Relaxed structures: InAl3As3Sb

Films of InAl3As3Sb with (11-20) faces were cut to different thicknesses. Each has the bulk's composition, and bare surfaces. Indices refer to the conventional cell of the ordered crystal (R3m). The in-plane lattice was held at the bulk's, and all atoms relaxed.

InAl3As3Sb (R3m), relaxed in HSE06 (VASP):
{"group": "R3m", "cell": {"a": 4.176, "c": 40.979}, "sites": [["Al", "3a", 0, 0, 0.0009], ["Al", "3a", 0, 0, 0.5018], ["Al", "3a", 0, 0, 0.7461], ["As", "3a", 0, 0, 0.0611], ["As", "3a", 0, 0, 0.3161], ["As", "3a", 0, 0, 0.5615], ["In", "3a", 0, 0, 0.2516], ["Sb", "3a", 0, 0, 0.811]]}

The (11-20) surface of InAl3As3Sb (R3m), 4.2 Å film, relaxed in HSE06 (VASP):
16
Lattice="13.8715 0.0029 0 -1.2587 7.1227 0 0 0 15.0882" pbc="T T F"
Sb 7.039 5.062 6.082
As 3.347 6.951 6.151
As 0.617 1.591 6.396
As 10.839 3.264 6.427
Al 5.542 6.948 7.205
In 3.079 1.615 7.289
Al 13.087 3.35 7.329
Al 9.425 5.064 7.253
Al 10.054 1.503 7.835
In 2.449 5.176 7.799
Al 12.458 6.912 7.759
Al 6.172 3.387 7.883
As -0.012 5.152 8.693
As 10.209 6.825 8.661
As 3.976 3.389 8.937
Sb 7.669 1.5 9.006

The (11-20) surface of InAl3As3Sb (R3m), 4.2 Å film, relaxed in PBEsol (VASP):
16
Lattice="13.8561 -0.0001 0 -1.2588 7.1236 0 0 0 15.0882" pbc="T T F"
Sb 7.035 5.086 6.063
As 3.345 6.959 6.147
As 0.62 1.587 6.374
As 10.827 3.262 6.399
Al 5.532 6.947 7.238
In 3.07 1.609 7.307
Al 13.071 3.334 7.341
Al 9.41 5.053 7.272
Al 12.441 6.896 7.747
Al 10.039 1.491 7.816
In 2.44 5.17 7.781
Al 6.161 3.385 7.85
As -0.009 5.148 8.715
As 10.197 6.824 8.689
As 3.974 3.397 8.941
Sb 7.665 1.524 9.025

The (11-20) surface of InAl3As3Sb (R3m), 4.2 Å film, relaxed in r2SCAN (VASP):
16
Lattice="13.8806 0.0027 0 -1.2596 7.1279 0 0 0 15.0882" pbc="T T F"
Sb 7.042 5.057 6.078
As 3.35 6.962 6.145
As 0.618 1.599 6.404
As 10.846 3.262 6.438
Al 9.431 5.064 7.248
Al 5.545 6.951 7.197
In 3.082 1.617 7.297
Al 13.096 3.356 7.33
Al 10.061 1.5 7.84
In 2.452 5.181 7.791
Al 12.466 6.92 7.758
Al 6.174 3.387 7.891
As -0.012 5.163 8.684
As 10.217 6.826 8.65
As 3.98 3.398 8.943
Sb 7.671 1.493 9.01

The (11-20) surface of InAl3As3Sb (R3m), 6.3 Å film, relaxed in HSE06 (VASP):
24
Lattice="13.8715 0.0029 0 -1.2587 7.1227 0 0 0 17.1765" pbc="T T F"
Sb 6.988 4.834 6.121
As 3.189 6.624 6.167
As 0.463 1.354 6.393
As 10.777 3.146 6.404
In 3.038 1.594 6.818
Al 5.511 6.905 6.808
Al 13.108 3.369 7.015
Al 9.482 5.136 6.97
Al 0.033 0.227 8.588
Sb 7.672 1.518 8.588
Al 10.319 2.013 8.588
As 3.971 3.313 8.588
Al 6.395 3.856 8.588
As -0.014 5.114 8.588
In 2.632 5.581 8.588
As 10.195 6.865 8.588
Al 13.108 3.369 10.162
Al 9.482 5.136 10.206
In 3.038 1.594 10.359
Al 5.511 6.905 10.368
As 0.463 1.354 10.783
As 10.777 3.146 10.772
As 3.189 6.624 11.01
Sb 6.988 4.834 11.056

The (11-20) surface of InAl3As3Sb (R3m), 6.3 Å film, relaxed in PBEsol (VASP):
24
Lattice="13.8561 -0.0001 0 -1.2588 7.1236 0 0 0 17.1765" pbc="T T F"
Sb 6.975 4.824 6.105
As 3.174 6.611 6.161
As 0.46 1.344 6.377
As 10.758 3.134 6.382
In 3.033 1.584 6.84
Al 5.499 6.896 6.83
Al 13.091 3.357 7.032
Al 9.465 5.125 6.989
Al 0.043 0.247 8.588
Sb 7.671 1.536 8.588
Al 10.324 2.035 8.588
As 3.975 3.326 8.588
Al 6.402 3.89 8.588
As -0.013 5.128 8.588
In 2.632 5.597 8.588
As 10.185 6.878 8.588
Al 13.091 3.357 10.144
Al 9.465 5.125 10.187
In 3.033 1.584 10.336
Al 5.499 6.896 10.346
As 0.46 1.344 10.8
As 10.758 3.134 10.794
As 3.174 6.611 11.016
Sb 6.975 4.824 11.071

The (11-20) surface of InAl3As3Sb (R3m), 6.3 Å film, relaxed in r2SCAN (VASP):
24
Lattice="13.8806 0.0027 0 -1.2596 7.1279 0 0 0 17.1765" pbc="T T F"
Sb 6.996 4.836 6.112
As 3.188 6.631 6.161
As 0.461 1.353 6.394
As 10.785 3.149 6.405
In 3.039 1.599 6.817
Al 5.512 6.91 6.794
Al 13.116 3.367 7.012
Al 9.493 5.14 6.965
Al 0.033 0.223 8.588
Sb 7.675 1.513 8.588
Al 10.328 2.012 8.588
As 3.976 3.325 8.588
Al 6.401 3.859 8.588
As -0.018 5.114 8.588
In 2.629 5.594 8.588
As 10.202 6.868 8.588
Al 13.116 3.367 10.164
Al 9.493 5.14 10.212
In 3.039 1.599 10.36
Al 5.512 6.91 10.382
As 0.461 1.353 10.783
As 10.785 3.149 10.772
As 3.188 6.631 11.015
Sb 6.996 4.836 11.065

The (11-20) surface of InAl3As3Sb (R3m), 8.4 Å film, relaxed in HSE06 (VASP):
32
Lattice="13.8715 0.0029 0 -1.2587 7.1227 0 0 0 19.2647" pbc="T T F"
Sb 7.015 4.855 6.028
As 3.191 6.634 6.094
As 0.442 1.344 6.417
As 10.777 3.139 6.453
In 3.002 1.518 6.926
Al 5.493 6.84 6.863
Al 9.442 5.077 7.108
Al 13.077 3.309 7.179
Al 6.326 3.739 8.363
In 2.588 5.491 8.41
Al 0.011 0.142 8.521
Al 10.268 1.912 8.521
Sb 7.633 1.449 8.634
As 3.927 3.25 8.624
As -0.036 5.059 8.682
As 10.182 6.806 8.669
As 0.593 1.497 10.582
As 10.811 3.244 10.596
Sb 7.004 5.011 10.631
As 3.298 6.811 10.641
Al -0.619 3.704 10.744
Al 9.638 5.474 10.744
Al 6.955 0.178 10.901
In 3.217 1.929 10.854
Al 12.448 6.87 12.086
Al 10.071 1.516 12.156
In 2.373 5.079 12.339
Al 6.123 3.279 12.402
As -0.188 4.906 12.848
As 10.147 6.701 12.812
Sb 7.645 1.293 13.236
As 3.821 3.073 13.171

The (11-20) surface of InAl3As3Sb (R3m), 8.4 Å film, relaxed in PBEsol (VASP):
32
Lattice="13.8561 -0.0001 0 -1.2588 7.1236 0 0 0 19.2647" pbc="T T F"
Sb 7.007 4.854 6.002
As 3.178 6.623 6.088
As 0.439 1.34 6.397
As 10.759 3.129 6.434
Al 5.479 6.824 6.892
In 2.995 1.504 6.951
Al 9.419 5.059 7.136
Al 13.058 3.295 7.207
Al 6.325 3.755 8.345
In 2.587 5.496 8.412
Al 0.019 0.155 8.516
Al 10.263 1.92 8.52
Sb 7.626 1.457 8.647
As 3.926 3.254 8.63
As -0.033 5.071 8.692
As 10.174 6.813 8.673
As 0.597 1.51 10.573
As 10.803 3.251 10.592
Sb 6.996 5.019 10.618
As 3.297 6.816 10.635
Al -0.61 3.717 10.748
Al 9.633 5.482 10.745
Al 6.954 0.193 10.92
In 3.216 1.934 10.853
Al 10.048 1.497 12.129
Al 12.429 6.857 12.058
In 2.366 5.066 12.313
Al 6.108 3.262 12.373
As 10.13 6.691 12.83
As -0.191 4.902 12.868
As 3.808 3.061 13.177
Sb 7.636 1.292 13.262

The (11-20) surface of InAl3As3Sb (R3m), 8.4 Å film, relaxed in r2SCAN (VASP):
32
Lattice="13.8806 0.0027 0 -1.2596 7.1279 0 0 0 19.2647" pbc="T T F"
Sb 7.021 4.854 6.019
As 3.189 6.635 6.087
As 0.439 1.344 6.418
As 10.786 3.143 6.455
Al 5.493 6.845 6.841
In 3.004 1.52 6.919
Al 9.453 5.086 7.091
Al 13.089 3.315 7.165
Al 6.331 3.743 8.364
In 2.588 5.5 8.413
Al 0.01 0.141 8.523
Al 10.277 1.913 8.521
Sb 7.637 1.445 8.622
As 3.932 3.256 8.618
As -0.04 5.06 8.676
As 10.188 6.808 8.662
As 0.59 1.496 10.588
As 10.818 3.244 10.603
Sb 7.008 5.009 10.643
As 3.302 6.82 10.646
Al -0.62 3.705 10.742
Al 9.647 5.477 10.743
Al 6.961 0.179 10.9
In 3.218 1.936 10.851
Al 12.459 6.879 12.1
Al 10.083 1.523 12.174
In 2.374 5.084 12.345
Al 6.123 3.281 12.424
As -0.19 4.908 12.846
As 10.156 6.707 12.81
Sb 7.651 1.29 13.246
As 3.818 3.071 13.178

The (11-20) surface of InAl3As3Sb (R3m), 10.4 Å film, relaxed in HSE06 (VASP):
40
Lattice="13.8715 0.0029 0 -1.2587 7.1227 0 0 0 21.3529" pbc="T T F"
Sb 7.02 4.815 6.039
As 3.158 6.569 6.095
As 0.412 1.302 6.469
As 10.76 3.116 6.496
Al 5.478 6.808 6.792
In 2.986 1.476 6.868
Al 9.437 5.068 7.116
Al 13.061 3.287 7.186
Al 6.334 3.72 8.393
In 2.565 5.473 8.45
Sb 7.638 1.434 8.518
As 3.924 3.244 8.518
Al 0.002 0.13 8.601
Al 10.268 1.907 8.588
As -0.048 5.046 8.672
As 10.179 6.804 8.671
Al 6.889 0.097 10.676
As 0.556 1.429 10.676
In 3.189 1.916 10.676
As 10.807 3.196 10.676
Al -0.609 3.665 10.676
Sb 6.997 4.954 10.676
Al 9.633 5.437 10.676
As 3.228 6.755 10.676
As -0.048 5.046 12.681
As 10.179 6.804 12.682
Al 0.002 0.13 12.752
Sb 7.638 1.434 12.835
Al 10.268 1.907 12.764
As 3.924 3.244 12.835
In 2.565 5.473 12.903
Al 6.334 3.72 12.96
Al 13.061 3.287 14.167
Al 9.437 5.068 14.237
In 2.986 1.476 14.485
Al 5.478 6.808 14.561
As 0.412 1.302 14.884
As 10.76 3.116 14.856
Sb 7.02 4.815 15.314
As 3.158 6.569 15.258

The (11-20) surface of InAl3As3Sb (R3m), 10.4 Å film, relaxed in PBEsol (VASP):
40
Lattice="13.8561 -0.0001 0 -1.2588 7.1236 0 0 0 21.3529" pbc="T T F"
Sb 7.006 4.804 6.02
As 3.142 6.556 6.089
As 0.407 1.297 6.454
As 10.738 3.104 6.48
Al 5.462 6.79 6.815
In 2.978 1.46 6.894
Al 9.41 5.049 7.144
Al 13.04 3.274 7.211
Al 6.334 3.733 8.387
Sb 7.634 1.439 8.516
As 3.923 3.248 8.52
In 2.566 5.479 8.452
Al 0.01 0.142 8.6
Al 10.264 1.914 8.589
As -0.044 5.059 8.673
As 10.17 6.811 8.668
Al 6.884 0.103 10.676
As 0.557 1.437 10.676
In 3.186 1.92 10.676
As 10.8 3.2 10.676
Al -0.6 3.676 10.676
Sb 6.994 4.957 10.676
Al 9.63 5.443 10.676
As 3.221 6.758 10.676
As -0.044 5.059 12.68
As 10.17 6.811 12.685
Al 0.01 0.142 12.753
Sb 7.634 1.439 12.837
Al 10.264 1.914 12.764
As 3.923 3.248 12.833
In 2.566 5.479 12.901
Al 6.334 3.733 12.966
Al 13.04 3.274 14.142
Al 9.41 5.049 14.209
In 2.978 1.46 14.459
Al 5.462 6.79 14.538
As 0.407 1.297 14.899
As 10.738 3.104 14.873
Sb 7.006 4.804 15.333
As 3.142 6.556 15.264

The (11-20) surface of InAl3As3Sb (R3m), 10.4 Å film, relaxed in r2SCAN (VASP):
40
Lattice="13.8806 0.0027 0 -1.2596 7.1279 0 0 0 21.3529" pbc="T T F"
Sb 7.026 4.818 6.024
As 3.158 6.573 6.085
As 0.41 1.304 6.468
As 10.768 3.12 6.496
Al 5.479 6.813 6.774
In 2.987 1.477 6.864
Al 9.448 5.076 7.101
Al 13.071 3.29 7.175
Al 6.34 3.722 8.387
In 2.565 5.48 8.446
Sb 7.643 1.43 8.509
As 3.931 3.25 8.514
Al 0.002 0.128 8.6
Al 10.277 1.907 8.587
As -0.053 5.047 8.668
As 10.186 6.807 8.667
Al 6.891 0.097 10.676
As 0.552 1.429 10.676
In 3.189 1.922 10.676
As 10.814 3.197 10.676
Al -0.61 3.666 10.676
Sb 7.002 4.956 10.676
Al 9.641 5.44 10.676
As 3.229 6.763 10.676
As -0.053 5.047 12.685
As 10.186 6.807 12.686
Al 0.002 0.128 12.753
Sb 7.643 1.43 12.844
Al 10.277 1.907 12.766
As 3.931 3.25 12.839
In 2.565 5.48 12.907
Al 6.34 3.722 12.966
Al 13.071 3.29 14.178
Al 9.448 5.076 14.252
In 2.987 1.477 14.489
Al 5.479 6.813 14.579
As 0.41 1.304 14.885
As 10.768 3.12 14.857
Sb 7.026 4.818 15.329
As 3.158 6.573 15.268
